Trigonal InGa2AlS4 from first principles

This crystal was derived from InGa2AlSe4 (P3m1; itself made from GaSe by substitution) by replacing Se by S.

We optimised the atoms and lattice with plane-wave PBE+D3(BJ) in GPAW, keeping the symmetry. We then ran r2SCAN (VASP) on the result.

Computing times, on virtual CPUs of a shared server
Method | k-points | One run
PBE+D3(BJ) (GPAW) | 8×8×1 | 3.6 min on 2 CPUs
r2SCAN (VASP) | 8×8×1 | not given
One run is the wall time to compute the 16-atom cell from scratch, at fixed geometry with those k-points, plus any analysis of its bands, orbitals and charges, which differs between methods.

The formation energy's elemental references include the S8 molecule.

Trigonal, P3m1 (No. 156), with a = 3.651 Å, c = 31.408 Å
Al 1b (1/3, 2/3, 0.2960), 1a (0, 0, 0.4601)
Ga 1a (0, 0, 0.5398), 1a (0, 0, 0.0395), 1c (2/3, 1/3, 0.7951), 1a (0, 0, 0.9613)
S 1a (0, 0, 0.6700), 1c (2/3, 1/3, 0.9269), 1c (2/3, 1/3, 0.0737), 1a (0, 0, 0.3284), 1a (0, 0, 0.1694), 1b (1/3, 2/3, 0.5743), 1a (0, 0, 0.8295), 1b (1/3, 2/3, 0.4277)
In 1b (1/3, 2/3, 0.2114), 1c (2/3, 1/3, 0.7118)

Property | PBE+D3(BJ) | r2SCAN
Band gap (eV) | 1.05 | 1.30
Formation energy (eV/atom) | −0.731 | n/a
Volume per atom (Å³) | 22.66 | n/a
Harmonic-mean electron mass (m_e) | 0.658 | 0.693
Harmonic-mean hole mass (m_e) | 0.53 | 0.62

In PBE+D3(BJ) the gap is indirect; the valence edge is mainly S p.